Relaxed structures: Ag2CuSn

Shear strain was applied to Ag2CuSn between [001] and [100]. The strain is the decrease of the right angle between them, in hundredths of a radian. Indices refer to the conventional cell of the ordered crystal (Pmm2). Only the atoms relaxed in the strained cells.

Ag2CuSn (Pmm2), +1.5% shear strain between [001] and [100], relaxed in PBEsol (VASP):
{"group": "Pm", "cell": {"a": 4.617, "b": 5.85, "c": 4.982, "beta": 90.86}, "sites": [["Ag", "1a", 0.5001, 0, 0.3236], ["Ag", "1b", 0.0021, 0.5, 0.6786], ["Ag", "2c", 0.9983, 0.2515, 0.1599], ["Cu", "2c", 0.4999, 0.2476, 0.8339], ["Sn", "1a", 0.0015, 0, 0.6794], ["Sn", "1b", 0.4998, 0.5, 0.3309]]}

Ag2CuSn (Pmm2), +3% shear strain between [001] and [100], relaxed in PBEsol (VASP):
{"group": "Pm", "cell": {"a": 4.617, "b": 5.85, "c": 4.982, "beta": 91.72}, "sites": [["Ag", "1a", 0.5002, 0, 0.3232], ["Ag", "1b", 0.0041, 0.5, 0.679], ["Ag", "2c", 0.9967, 0.2515, 0.16], ["Cu", "2c", 0.4998, 0.2479, 0.8337], ["Sn", "1a", 0.0031, 0, 0.6795], ["Sn", "1b", 0.4996, 0.5, 0.331]]}

Ag2CuSn (Pmm2), +4.5% shear strain between [001] and [100], relaxed in PBEsol (VASP):
{"group": "Pm", "cell": {"a": 4.618, "b": 5.85, "c": 4.983, "beta": 92.58}, "sites": [["Ag", "1a", 0.5004, 0, 0.3227], ["Ag", "1b", 0.0057, 0.5, 0.6795], ["Ag", "2c", 0.9951, 0.2515, 0.1603], ["Cu", "2c", 0.4998, 0.2479, 0.8332], ["Sn", "1a", 0.0047, 0, 0.6798], ["Sn", "1b", 0.4993, 0.5, 0.331]]}
